Relaxed structures: InGa3O6

One point defect at a time was put into InGa3O6: O vacancy (site 3 of 6); Ga vacancy (site 3 of 3). The perfect cell has 30 atoms. Its lattice was held, and the atoms relaxed.

A neutral O vacancy (site 3 of 6) in InGa3O6 (Cm), 30-atom cell, relaxed in PBE (VASP):
29
Lattice="-1.3913 3.1774 5.8467 -5.0112 1.5887 -5.9031 -6.4025 -4.7661 -0.0564" pbc="T T T"
Ga -9.835 -1.456 -4.264
O -5.404 -0.039 -4.339
O -7.946 -1.597 -3.485
O -10.044 0.033 -2.709
In -8.232 -3.179 -1.88
In -7.941 0.014 -1.91
O -5.824 0.047 -1.554
O -5.788 3.13 -1.476
Ga -4.645 1.566 -1.367
Ga -4.963 -1.585 -1.309
Ga -11.367 0.021 -1.297
O -8.437 1.589 -0.562
O -8.377 -1.534 -0.533
O -1.878 -0.053 -0.483
O -4.548 -1.532 0.539
O -11.044 0.009 0.619
O -4.511 1.51 0.566
Ga -7.799 -1.567 1.212
Ga -7.817 1.577 1.171
Ga -1.32 -0.01 1.262
O -6.809 -3.152 1.538
O -6.839 0.013 1.503
Ga -4.815 3.035 1.615
Ga -4.849 0.008 1.763
O -9.327 -1.576 2.371
O -2.817 -0.005 2.433
O -5.009 1.569 3.185
In -2.902 1.567 3.993
O -7.348 0.007 4.354

A neutral Ga vacancy (site 3 of 3) in InGa3O6 (Cm), 30-atom cell, spin-polarized, relaxed in PBE (VASP):
29
Lattice="-1.3913 3.1774 5.8467 -5.0112 1.5887 -5.9031 -6.4025 -4.7661 -0.0564" pbc="T T T"
O -5.377 0.057 -4.252
Ga -9.827 -1.584 -4.189
O -8.048 -1.6 -3.428
O -10.068 0.066 -2.698
O -3.668 1.522 -2.613
In -7.98 -3.161 -1.965
In -7.969 -0.037 -1.99
O -5.869 0.01 -1.531
O -5.856 3.167 -1.446
Ga -4.907 -1.587 -1.286
Ga -11.305 0.004 -1.287
Ga -4.899 1.584 -1.195
O -8.594 1.553 -0.69
O -8.365 -1.589 -0.567
O -1.902 0.007 -0.53
O -10.971 -0.008 0.539
O -4.576 -1.568 0.558
O -4.509 1.588 0.62
Ga -7.776 -1.57 1.171
Ga -1.351 -0.004 1.226
O -6.8 -3.165 1.487
O -6.755 -0.044 1.499
Ga -4.822 0.014 1.772
Ga -4.828 3.172 1.774
O -9.25 -1.602 2.366
O -2.842 0.011 2.396
O -4.998 1.591 3.205
In -2.929 1.583 3.98
O -7.237 0.001 4.235
